Relaxed structures: Ti5Pt5Ge3Si2

The amount of Au in Ti5Pt5Ge3Si2 was varied, by putting it in place of one Pt atom (site 2 of 5) in cells of 45 and 15 atoms. In each cell the atoms and the lattice relaxed.

Ti5Pt5Ge3Si2 (R3m), relaxed in r2SCAN:
{"group": "R3m", "cell": {"a": 4.181, "c": 51.261}, "sites": [["Ge", "3a", 0, 0, 0.2996], ["Ge", "3a", 0, 0, 0.4999], ["Ge", "3a", 0, 0, 0.7002], ["Pt", "3a", 0, 0, 0.0511], ["Pt", "3a", 0, 0, 0.2491], ["Pt", "3a", 0, 0, 0.4494], ["Pt", "3a", 0, 0, 0.65], ["Pt", "3a", 0, 0, 0.8508], ["Si", "3a", 0, 0, 0.1002], ["Si", "3a", 0, 0, 0.8999], ["Ti", "3a", 0, 0, 0.0003], ["Ti", "3a", 0, 0, 0.2], ["Ti", "3a", 0, 0, 0.4003], ["Ti", "3a", 0, 0, 0.5996], ["Ti", "3a", 0, 0, 0.7999]]}

Au substituting for Pt (site 2 of 5) in Ti5Pt5Ge3Si2 (R3m), 6.67% Au, spin-polarized, relaxed in r2SCAN:
45
Lattice="-0.0009 -7.2528 0.0007 6.2807 3.6271 0.0007 -2.0903 1.2068 17.1148" pbc="T T T"
Pt 0 -4.835 0.861
Pt 2.094 -1.21 0.861
Pt 4.188 2.418 0.861
Ge 0.001 -2.418 1.73
Ge 4.187 -2.418 1.731
Ge 2.094 1.209 1.729
Ti -0.002 -4.835 3.446
Ti 2.093 -1.208 3.445
Ti 4.186 2.418 3.445
Pt 0.001 -2.416 4.321
Pt 4.186 -2.419 4.322
Pt 2.092 1.21 4.32
Si 2.092 -3.626 5.133
Si 0 0.001 5.132
Si 4.187 0 5.124
Ti -0.001 -2.416 6.837
Ti 4.184 -2.417 6.838
Ti 2.092 1.21 6.837
Pt 4.183 0.003 7.628
Pt 2.092 -3.626 7.656
Pt 0 0 7.655
Ge -0.012 -4.828 8.54
Ge 2.1 -1.204 8.553
Ge 4.187 2.41 8.553
Ti 2.124 -3.617 10.25
Ti 0.008 -0.032 10.249
Ti 4.162 0.015 10.255
Au 0.018 -4.846 11.179
Pt 2.087 -1.216 11.164
Pt 4.191 2.427 11.164
Si -0.002 -2.38 11.991
Si 4.153 -2.434 11.992
Si 2.143 1.18 11.991
Ti 0.003 -4.837 13.724
Ti 2.096 -1.21 13.686
Ti 4.19 2.416 13.686
Pt 0.003 -2.42 14.504
Pt 4.19 -2.419 14.505
Pt 2.096 1.207 14.508
Ge 2.099 -3.626 15.406
Ge 0.003 -0.005 15.405
Ge 4.187 0 15.406
Ti 0.003 -2.42 17.11
Ti -2.09 1.207 17.109
Ti 2.097 1.207 17.111

Au substituting for Pt (site 2 of 5) in Ti5Pt5Ge3Si2 (R3m), 6.67% Au, spin-polarized, relaxed in PBEsol:
45
Lattice="-0.0008 -7.2183 0.0004 6.2508 3.6099 0.0004 -2.0815 1.2018 17.0352" pbc="T T T"
Pt 0 -4.812 0.857
Pt 2.084 -1.204 0.857
Pt 4.168 2.407 0.857
Ge 0.001 -2.407 1.724
Ge 4.168 -2.406 1.724
Ge 2.084 1.203 1.723
Ti -0.001 -4.812 3.429
Ti 2.083 -1.203 3.428
Ti 4.167 2.407 3.428
Pt 0 -2.405 4.303
Pt 4.166 -2.407 4.303
Pt 2.085 1.203 4.303
Si 2.083 -3.61 5.106
Si 0.001 0 5.105
Si 4.169 -0.001 5.105
Ti 0 -2.404 6.805
Ti 4.165 -2.406 6.805
Ti 2.085 1.202 6.805
Pt 2.087 -3.607 7.621
Pt 0 -0.004 7.621
Pt 4.164 0.002 7.62
Ge 0 -4.813 8.487
Ge 2.084 -1.202 8.516
Ge 4.167 2.406 8.516
Ti 2.112 -3.594 10.203
Ti 0.001 -0.032 10.202
Ti 4.141 0.015 10.202
Au 0.001 -4.813 11.108
Pt 2.084 -1.204 11.107
Pt 4.168 2.407 11.107
Si 0.001 -2.363 11.936
Si 4.13 -2.428 11.937
Si 2.123 1.18 11.937
Ti 2.085 -1.204 13.623
Ti 4.169 2.406 13.623
Ti 0.001 -4.813 13.654
Pt 0.002 -2.408 14.436
Pt 4.169 -2.407 14.436
Pt 2.085 1.203 14.435
Ge 2.087 -3.609 15.335
Ge 0.002 -0.004 15.335
Ge 4.166 0.001 15.335
Ti 0.001 -2.407 17.029
Ti 4.168 -2.407 17.029
Ti 2.085 1.202 17.029

Au substituting for Pt (site 2 of 5) in Ti5Pt5Ge3Si2 (R3m), 20% Au, spin-polarized, relaxed in r2SCAN:
15
Lattice="2.0971 3.6323 0 2.0971 -3.6323 0 0 2.4216 -17.2349" pbc="T T T"
Ti 2.097 -1.211 -17.217
Pt 2.097 1.211 -16.361
Ge 2.097 3.632 -15.49
Ti 2.097 1.211 -13.77
Pt 2.097 3.632 -12.906
Si 2.097 -1.211 -12.101
Ti 2.097 3.632 -10.378
Pt 2.097 -1.211 -9.611
Ge 2.097 1.211 -8.639
Ti 2.097 -1.211 -7.011
Au 2.097 1.211 -5.928
Si 2.097 3.632 -5.109
Ti 2.097 1.211 -3.389
Pt 2.097 3.632 -2.589
Ge 2.097 -1.211 -1.69

Au substituting for Pt (site 2 of 5) in Ti5Pt5Ge3Si2 (R3m), 20% Au, spin-polarized, relaxed in PBEsol:
15
Lattice="2.0869 3.6146 0 2.0869 -3.6146 0 0 2.4097 -17.1357" pbc="T T T"
Ti 2.087 -1.205 -17.122
Pt 2.087 1.205 -16.265
Ge 2.087 3.615 -15.399
Ti 2.087 1.205 -13.692
Pt 2.087 3.615 -12.824
Si 2.087 -1.205 -12.029
Ti 2.087 3.615 -10.316
Pt 2.087 -1.205 -9.533
Ge 2.087 1.205 -8.601
Ti 2.087 -1.205 -6.952
Au 2.087 1.205 -5.918
Si 2.087 3.615 -5.084
Ti 2.087 1.205 -3.373
Pt 2.087 3.615 -2.579
Ge 2.087 -1.205 -1.683
